Relaxed structures: Rh3CoGa4

One point defect at a time was put into Rh3CoGa4: Co vacancy; Rh vacancy (14-fold site). The perfect cell has 32 atoms. Its lattice was held, and the atoms relaxed.

Rh3CoGa4 (P4/mmm), spin-polarized, relaxed in PBEsol:
{"group": "P4/mmm", "cell": {"a": 2.97, "c": 11.751}, "sites": [["Co", "1a", 0, 0, 0], ["Ga", "2h", 0.5, 0.5, 0.114], ["Ga", "2h", 0.5, 0.5, 0.3712], ["Rh", "1b", 0, 0, 0.5], ["Rh", "2g", 0, 0, 0.244]]}

A neutral Co vacancy in Rh3CoGa4 (P4/mmm), 32-atom cell, spin-polarized, relaxed in PBEsol:
{"group": "I4/mmm", "cell": {"a": 5.939, "c": 23.501}, "sites": [["Co", "2b", 0, 0, 0.5], ["Co", "4c", 0, 0.5, 0], ["Ga", "16m", 0.2436, 0.2436, 0.0559], ["Ga", "16m", 0.2493, 0.2493, 0.3148], ["Rh", "4d", 0, 0.5, 0.25], ["Rh", "4e", 0, 0, 0.124], ["Rh", "4e", 0, 0, 0.2512], ["Rh", "4e", 0, 0, 0.3791], ["Rh", "8g", 0, 0.5, 0.1208]]}

A neutral Co vacancy in Rh3CoGa4 (P4/mmm), 32-atom cell, spin-polarized, relaxed in r2SCAN (doubtful):
{"group": "I4/mmm", "cell": {"a": 5.935, "c": 23.839}, "sites": [["Co", "2b", 0, 0, 0.5], ["Co", "4c", 0, 0.5, 0], ["Ga", "16m", 0.2444, 0.2444, 0.0559], ["Ga", "16m", 0.2493, 0.2493, 0.3148], ["Rh", "4d", 0, 0.5, 0.25], ["Rh", "4e", 0, 0, 0.1239], ["Rh", "4e", 0, 0, 0.2506], ["Rh", "4e", 0, 0, 0.3781], ["Rh", "8g", 0, 0.5, 0.1211]]}

A neutral Rh vacancy (14-fold site) in Rh3CoGa4 (P4/mmm), 32-atom cell, spin-polarized, relaxed in PBEsol:
{"group": "I4mm", "cell": {"a": 5.939, "c": 23.501}, "sites": [["Co", "2a", 0, 0, 0.5013], ["Co", "2a", 0, 0, 0.9975], ["Co", "4b", 0, 0.5, 0.0014], ["Ga", "8c", 0.2411, 0.2411, 0.0591], ["Ga", "8c", 0.2433, 0.2433, 0.1837], ["Ga", "8c", 0.2485, 0.2485, 0.4435], ["Ga", "8c", 0.2492, 0.2492, 0.8138], ["Rh", "2a", 0, 0, 0.2511], ["Rh", "2a", 0, 0, 0.3787], ["Rh", "2a", 0, 0, 0.6216], ["Rh", "2a", 0, 0, 0.7489], ["Rh", "2a", 0, 0, 0.8771], ["Rh", "4b", 0, 0.5, 0.1221], ["Rh", "4b", 0, 0.5, 0.249], ["Rh", "4b", 0, 0.5, 0.378]]}

A neutral Rh vacancy (14-fold site) in Rh3CoGa4 (P4/mmm), 32-atom cell, spin-polarized, relaxed in r2SCAN (doubtful):
{"group": "I4mm", "cell": {"a": 5.935, "c": 23.839}, "sites": [["Co", "2a", 0, 0, 0.5013], ["Co", "2a", 0, 0, 0.9975], ["Co", "4b", 0, 0.5, 0.0017], ["Ga", "8c", 0.2421, 0.2421, 0.0584], ["Ga", "8c", 0.2448, 0.2448, 0.1841], ["Ga", "8c", 0.2487, 0.2487, 0.4435], ["Ga", "8c", 0.2497, 0.2497, 0.814], ["Rh", "2a", 0, 0, 0.2502], ["Rh", "2a", 0, 0, 0.378], ["Rh", "2a", 0, 0, 0.6222], ["Rh", "2a", 0, 0, 0.7496], ["Rh", "2a", 0, 0, 0.8769], ["Rh", "4b", 0, 0.5, 0.1228], ["Rh", "4b", 0, 0.5, 0.2492], ["Rh", "4b", 0, 0.5, 0.3774]]}
